Computed properties of Mg2GeZn2O5 (R3m)

This crystal was built from Mg2CdZn2O5 (R3m; itself made from ZnO by substitution) by replacing Cd by Ge.

We optimised the atoms and lattice with plane-wave PBE in VASP, keeping the symmetry. For comparison we relaxed it with the machine-learned potential MACE-MPA-0.

Computing times, on virtual CPUs of a shared server
Method | k-points | One run
PBE (VASP) | 9×9×9 | 4.7 min on 1 CPU
MACE-MPA-0 | n/a | under 1 s on 1 CPU
One run is the wall time to compute the 10-atom cell from scratch, at fixed geometry with those k-points, plus any analysis of its bands, orbitals and charges, which differs between methods.

A machine-learned potential finds that this structure, once disturbed, distorts and gains at least 53 meV per atom. In PBE, the valence edge lies off the points of symmetry and was only roughly located, which at times puts the hole mass 10% or more off.

The crystal is trigonal (R3m). Its primitive cell in POSCAR format:
Mg2GeZn2O5
1.0
-3.2891 0 0
1.6446 2.8485 0
1.6446 -0.9495 -13.9749
O Mg Zn Ge
5 2 2 1
Direct
0.7158 0.3579 0.0737
0.5059 0.753 0.2589
0.2996 0.1498 0.4494
0.0934 0.5467 0.6401
0.8843 0.9422 0.8265
0.8127 0.4064 0.2191
0.1898 0.5949 0.7847
0.6031 0.8016 0.4047
0.3967 0.1983 0.595
0.9987 0.9993 0.998

Mg has 4 O at 1.98 to 2.03 Å; Zn has 4 O at 2.00 to 2.04 Å; Ge has 4 O at 2.17 to 2.40 Å.

At 0 K, MACE-MPA-0 finds it unstable, with imaginary vibration at the zone centre (down to 40i cm⁻¹).

Property | Method and value
Band gap (eV) | PBE gives 0.71
Formation energy (eV/atom) | PBE gives −1.736, MACE-MPA-0 gives −1.876
Volume per atom (Å³) | PBE gives 13.09, MACE-MPA-0 gives 13.11
Harmonic-mean electron mass (m_e) | PBE gives 0.275
Harmonic-mean hole mass (m_e) | PBE gives 3.93

In PBE the gap is indirect; the valence edge is mainly O p and Ge s; the conduction edge is mainly Zn s and O s. mBJ in the program VASP has no result, as it failed a test of convergence.